Relaxed structures: MoSSe

The amount of As in MoSSe was varied, by putting it in place of one S atom (site 4 of 4) in cells of 36 and 12 atoms. In each cell the atoms and the lattice relaxed.

As substituting for S (site 4 of 4) in MoSSe (P3m1), 8.33% As, relaxed in PBE+D3(BJ) (VASP):
{"group": "P31m", "cell": {"a": 5.575, "c": 24.64}, "sites": [["As", "1a", 0, 0, 0.6978], ["Mo", "1a", 0, 0, 0.3679], ["Mo", "1a", 0, 0, 0.8756], ["Mo", "2b", "1/3", "2/3", 0.368], ["Mo", "2b", "1/3", "2/3", 0.8754], ["Mo", "3c", 0, 0.3333, 0.1268], ["Mo", "3c", 0, 0.3373, 0.629], ["S", "1a", 0, 0, 0.0642], ["S", "1a", 0, 0, 0.1893], ["S", "2b", "1/3", "2/3", 0.0642], ["S", "2b", "1/3", "2/3", 0.1893], ["S", "2b", "1/3", "2/3", 0.6906], ["S", "3c", 0, 0.3334, 0.3061], ["Se", "1a", 0, 0, 0.5612], ["Se", "2b", "1/3", "2/3", 0.5589], ["Se", "3c", 0, 0.3323, 0.8067], ["Se", "3c", 0, 0.333, 0.4374], ["Se", "3c", 0, 0.3336, 0.9444]]}
